Relaxed structures: SiO2

In SiO2, every Si atom was replaced by C, Ge or Sn. Each began in the structure of SiO2, and the atoms and the lattice relaxed within its symmetry.

SnO2 (P6422), unstable to distortion according to a learned potential, relaxed in PBEsol (VASP):
{"group": "P6_422", "cell": {"a": 5.98, "c": 6.588}, "sites": [["O", "6j", 0.1971, 0.3943, 0.5], ["Sn", "3c", 0, 0.5, "1/3"]]}
